Relaxed structures: HfPtGa

In HfPtGa, one Hf atom in 12 was replaced by Sc or Ta. All runs used one cell of 36 atoms, in which the atoms and the lattice relaxed.

HfPtGa (P-62c), relaxed in r2SCAN+D3(BJ)-ATM:
{"group": "P-62c", "cell": {"a": 7.112, "c": 7.015}, "sites": [["Ga", "6g", 0, 0.2682, 0], ["Hf", "6h", 0.024, 0.6151, 0.75], ["Pt", "2b", 0, 0, 0.25], ["Pt", "4f", "1/3", "2/3", 0.0333]]}

Sc substituting for Hf in HfPtGa (P-62c), 1 in 12, relaxed in r2SCAN:
36
Lattice="7.1438 0.0008 0 -3.5712 6.1856 0 0 0 14.0183" pbc="T T T"
Ga 1.909 0.018 0.024
Ga -0.949 1.658 0.017
Pt -0.012 4.134 0.194
Hf 4.29 0.141 1.752
Sc 1.516 2.394 1.752
Hf 4.876 3.65 1.752
Pt 3.537 6.139 1.752
Pt -0.012 4.134 3.311
Ga 1.909 0.018 3.481
Ga -0.949 1.658 3.487
Ga 2.607 4.503 3.515
Pt 3.591 2.058 3.735
Pt 0.002 0.003 5.247
Hf 1.303 2.518 5.241
Hf -2.036 3.806 5.249
Hf 0.742 6.051 5.25
Pt 3.576 2.065 6.796
Ga 1.918 0.004 7.004
Ga -0.952 1.663 7.006
Ga 2.618 4.531 7.001
Pt 0.003 4.127 7.229
Pt 0.003 0.002 8.761
Hf 4.316 0.138 8.761
Hf 1.537 2.386 8.761
Hf 4.874 3.67 8.761
Pt 0.003 4.127 10.294
Ga 1.918 0.004 10.519
Ga -0.952 1.663 10.517
Ga 2.618 4.531 10.522
Pt 3.576 2.065 10.727
Pt 0.002 0.003 12.276
Hf 1.303 2.518 12.282
Hf -2.036 3.806 12.274
Hf 0.742 6.051 12.273
Pt 3.591 2.058 13.787
Ga 2.607 4.503 14.008

Sc substituting for Hf in HfPtGa (P-62c), 1 in 12, relaxed in PBEsol:
36
Lattice="7.1163 0.0013 0 -3.557 6.1612 0 0 0 13.896" pbc="T T T"
Ga 1.906 0.018 0.024
Ga -0.947 1.655 0.017
Pt -0.01 4.116 0.202
Hf 4.277 0.147 1.737
Sc 1.516 2.382 1.737
Hf 4.85 3.632 1.737
Pt 3.527 6.119 1.737
Pt -0.01 4.116 3.272
Ga 1.906 0.018 3.45
Ga -0.947 1.655 3.457
Ga 2.596 4.483 3.482
Pt 3.576 2.051 3.707
Pt 0.002 0.003 5.201
Hf 1.291 2.512 5.196
Hf -2.022 3.794 5.203
Hf 0.738 6.019 5.204
Pt 3.562 2.057 6.73
Ga 1.914 0.004 6.943
Ga -0.95 1.659 6.945
Ga 2.605 4.51 6.94
Pt 0.003 4.111 7.172
Pt 0.003 0.002 8.685
Hf 4.3 0.146 8.685
Hf 1.538 2.373 8.685
Hf 4.848 3.653 8.685
Pt 0.003 4.111 10.198
Ga 1.914 0.004 10.427
Ga -0.95 1.659 10.425
Ga 2.605 4.51 10.43
Pt 3.562 2.057 10.64
Pt 0.002 0.003 12.169
Hf 1.291 2.512 12.174
Hf -2.022 3.794 12.167
Hf 0.738 6.019 12.166
Pt 3.576 2.051 13.663
Ga 2.596 4.483 13.888

Ta substituting for Hf in HfPtGa (P-62c), 1 in 12, relaxed in r2SCAN:
36
Lattice="7.1051 0.006 0 -3.5474 6.1436 0 0 0 14.1029" pbc="T T T"
Ga 1.911 0.006 0.001
Ga -0.949 1.651 0
Ga 2.596 4.509 0.045
Pt 0.021 4.08 0.288
Pt 0.034 0.047 1.763
Hf 4.287 0.168 1.763
Ta 1.557 2.348 1.763
Hf 4.821 3.637 1.763
Pt 0.021 4.08 3.237
Ga 1.911 0.006 3.525
Ga -0.949 1.651 3.526
Ga 2.596 4.509 3.48
Pt 3.536 2.059 3.748
Hf 1.275 2.522 5.29
Hf -2.002 3.777 5.283
Hf 0.733 5.989 5.284
Pt 3.556 6.143 5.278
Pt 3.554 2.05 6.793
Ga 1.898 0.001 7.048
Ga 6.152 1.645 7.048
Ga 2.605 4.501 7.05
Pt 0.001 4.096 7.289
Hf 4.28 0.155 8.814
Hf 1.548 2.367 8.814
Hf 4.834 3.627 8.814
Pt 3.558 6.147 8.814
Pt 0.001 4.096 10.339
Ga 1.898 0.001 10.581
Ga 6.152 1.645 10.581
Ga 2.605 4.501 10.579
Pt 3.554 2.05 10.835
Hf 1.275 2.522 12.339
Hf -2.002 3.777 12.346
Hf 0.733 5.989 12.344
Pt 3.556 6.143 12.351
Pt 3.536 2.059 13.881

Ta substituting for Hf in HfPtGa (P-62c), 1 in 12, relaxed in PBEsol:
36
Lattice="7.0823 0.0059 0 -3.536 6.1234 0 0 0 13.9676" pbc="T T T"
Ga 1.909 0.009 0.003
Ga -0.947 1.651 0.001
Ga 2.583 4.488 0.044
Pt 0.018 4.069 0.288
Pt 0.027 0.041 1.746
Hf 4.272 0.174 1.746
Ta 1.55 2.334 1.746
Hf 4.799 3.625 1.746
Pt 0.018 4.069 3.204
Ga 2.583 4.488 3.448
Ga 1.909 0.009 3.489
Ga -0.947 1.651 3.491
Pt 3.529 2.053 3.717
Hf 1.266 2.515 5.236
Hf -1.989 3.769 5.231
Hf 0.732 5.962 5.233
Pt 3.544 6.122 5.225
Pt 3.544 2.043 6.725
Ga 1.897 0.002 6.979
Ga 6.132 1.643 6.979
Ga 2.595 4.482 6.981
Pt 0.002 4.083 7.223
Hf 4.268 0.16 8.73
Hf 1.548 2.356 8.73
Hf 4.814 3.613 8.73
Pt 3.547 6.127 8.73
Pt 0.002 4.083 10.237
Ga 1.897 0.002 10.481
Ga 6.132 1.643 10.481
Ga 2.595 4.482 10.478
Pt 3.544 2.043 10.734
Hf 1.266 2.515 12.223
Hf -1.989 3.769 12.228
Hf 0.732 5.962 12.227
Pt 3.544 6.122 12.234
Pt 3.529 2.053 13.742

Ta substituting for Hf in HfPtGa (P-62c), 1 in 12, relaxed in r2SCAN+D3(BJ)-ATM:
36
Lattice="7.0889 0.006 0 -3.5393 6.1294 0 0 0 14.0613" pbc="T T T"
Ga 1.907 0.006 0.001
Ga -0.947 1.648 0
Ga 2.589 4.498 0.045
Pt 0.021 4.071 0.287
Pt 0.033 0.046 1.758
Hf 4.276 0.169 1.758
Ta 1.555 2.342 1.758
Hf 4.809 3.628 1.758
Pt 0.021 4.071 3.228
Ga 1.907 0.006 3.514
Ga -0.947 1.648 3.516
Ga 2.589 4.498 3.471
Pt 3.529 2.054 3.738
Hf 1.271 2.517 5.274
Hf -1.995 3.768 5.267
Hf 0.731 5.973 5.269
Pt 3.548 6.129 5.262
Pt 3.546 2.045 6.773
Ga 1.895 0.001 7.027
Ga 6.138 1.641 7.027
Ga 2.598 4.49 7.029
Pt 0.001 4.087 7.269
Hf 4.27 0.156 8.788
Hf 1.547 2.361 8.788
Hf 4.822 3.617 8.788
Pt 3.55 6.133 8.788
Pt 0.001 4.087 10.308
Ga 1.895 0.001 10.55
Ga 6.138 1.641 10.549
Ga 2.598 4.49 10.548
Pt 3.546 2.045 10.804
Hf 1.271 2.517 12.303
Hf -1.995 3.768 12.309
Hf 0.731 5.973 12.308
Pt 3.548 6.129 12.314
Pt 3.529 2.054 13.839
